Relaxed structures: WTi3Mo2C6

Films of WTi3Mo2C6 with (100) faces were cut to different thicknesses. Each has the bulk's composition, and bare surfaces. Indices refer to the conventional cell of the ordered crystal (C2/m). The in-plane lattice was held at the bulk's, and all atoms relaxed.

The (100) surface of WTi3Mo2C6 (C2/m), 4.6 Å film, relaxed in r2SCAN:
12
Lattice="8.6659 0 0 0 3.0551 0 0 0 16.0794" pbc="T T F"
C 2.114 0 6.462
C 6.549 0 6.507
Ti 4.363 0 6.616
Mo 0.079 0 6.748
Ti 2.205 1.528 8.04
C 4.355 1.528 7.981
W 6.537 1.528 8.04
C 0.054 1.528 8.098
Mo 4.33 0 9.331
Ti 0.046 0 9.463
C 2.295 0 9.617
C 6.526 0 9.572

The (100) surface of WTi3Mo2C6 (C2/m), 4.6 Å film, relaxed in PBEsol:
12
Lattice="8.6081 0 0 0 3.0355 0 0 0 16.0794" pbc="T T F"
C 2.113 0 6.469
C 6.519 0 6.507
Ti 4.327 0 6.616
Mo 0.071 0 6.752
Ti 2.19 1.518 8.04
C 4.324 1.518 7.976
W 6.494 1.518 8.04
C 0.056 1.518 8.103
Mo 4.309 0 9.328
Ti 0.052 0 9.464
C 2.267 0 9.61
C 6.469 0 9.572

The (100) surface of WTi3Mo2C6 (C2/m), 9.2 Å film, relaxed in r2SCAN:
24
Lattice="8.6659 0 0 0 3.0551 0 0 0 20.6607" pbc="T T F"
C 2.13 0 6.478
C 6.545 0 6.496
Ti 4.329 0 6.646
Mo 0.135 0 6.704
C 4.365 1.528 7.948
W 6.543 1.528 7.856
C 0.062 1.528 8.048
Ti 2.216 1.528 8.053
C 6.554 0 9.538
Ti 0.043 0 9.573
C 2.201 0 9.587
Mo 4.378 0 9.565
C 0.06 1.528 11.123
Mo 2.236 1.528 11.095
C 4.413 1.528 11.074
Ti 6.57 1.528 11.088
Ti 4.398 0 12.608
C 6.551 0 12.613
C 2.248 0 12.712
W 0.071 0 12.804
Ti 2.285 1.528 14.015
Mo 6.479 1.528 13.957
C 0.069 1.528 14.164
C 4.483 1.528 14.183

The (100) surface of WTi3Mo2C6 (C2/m), 9.2 Å film, relaxed in PBEsol:
24
Lattice="8.6081 0 0 0 3.0355 0 0 0 20.6607" pbc="T T F"
C 2.124 0 6.493
C 6.529 0 6.501
Mo 0.108 0 6.732
Ti 4.32 0 6.661
W 6.496 1.518 7.921
Ti 2.204 1.518 8.047
C 4.336 1.518 7.971
C 0.064 1.518 8.075
C 6.512 0 9.544
Ti 0.054 0 9.582
C 2.192 0 9.587
Mo 4.342 0 9.556
C 0.057 1.518 11.117
Mo 2.227 1.518 11.104
C 4.377 1.518 11.074
Ti 6.516 1.518 11.079
Ti 4.366 0 12.613
C 6.506 0 12.586
W 0.073 0 12.74
C 2.234 0 12.689
Mo 6.461 1.518 13.929
Ti 2.25 1.518 13.999
C 0.04 1.518 14.16
C 4.446 1.518 14.167

The (100) surface of WTi3Mo2C6 (C2/m), 13.7 Å film, relaxed in r2SCAN:
36
Lattice="8.6659 0 0 0 3.0551 0 0 0 25.2421" pbc="T T F"
C 2.126 0 6.461
C 6.543 0 6.479
Ti 4.346 0 6.637
Mo 0.133 0 6.694
W 6.549 1.528 7.847
C 4.369 1.528 7.937
C 0.066 1.528 8.03
Ti 2.225 1.528 8.032
C 6.556 0 9.529
Ti 0.052 0 9.568
C 2.215 0 9.554
Mo 4.361 0 9.561
C 0.047 1.528 11.097
Mo 2.253 1.528 11.085
C 4.417 1.528 11.089
Ti 6.54 1.528 11.06
W 0.076 0 12.621
C 2.242 0 12.645
Ti 4.409 0 12.621
C 6.576 0 12.597
C 0.105 1.528 14.145
Ti 2.278 1.528 14.182
C 4.401 1.528 14.153
Mo 6.565 1.528 14.157
Ti 0.1 0 15.674
C 2.262 0 15.713
Mo 4.457 0 15.681
C 6.603 0 15.688
C 0.087 1.528 17.212
Ti 6.593 1.528 17.21
C 4.449 1.528 17.305
W 2.269 1.528 17.395
Mo 0.019 0 18.548
Ti 4.472 0 18.605
C 2.275 0 18.763
C 6.692 0 18.781

The (100) surface of WTi3Mo2C6 (C2/m), 13.7 Å film, relaxed in PBEsol:
36
Lattice="8.6081 0 0 0 3.0355 0 0 0 25.2421" pbc="T T F"
C 2.119 0 6.494
C 6.529 0 6.494
Mo 0.098 0 6.741
Ti 4.335 0 6.669
W 6.499 1.518 7.931
Ti 2.21 1.518 8.045
C 4.338 1.518 7.978
C 0.065 1.518 8.074
Ti 0.06 0 9.594
C 2.203 0 9.571
Mo 4.333 0 9.573
C 6.513 0 9.552
C 0.045 1.518 11.102
Mo 2.231 1.518 11.104
C 4.385 1.518 11.097
Ti 6.502 1.518 11.075
W 0.076 0 12.621
C 2.234 0 12.648
Ti 4.38 0 12.621
C 6.525 0 12.594
C 0.106 1.518 14.141
C 4.374 1.518 14.145
Mo 6.528 1.518 14.138
Ti 2.257 1.518 14.167
Ti 0.091 0 15.648
C 2.247 0 15.69
Mo 4.426 0 15.669
C 6.556 0 15.671
C 0.086 1.518 17.168
Ti 6.549 1.518 17.198
W 2.261 1.518 17.311
C 4.421 1.518 17.264
Mo 0.053 0 18.501
Ti 4.424 0 18.573
C 2.231 0 18.748
C 6.64 0 18.748
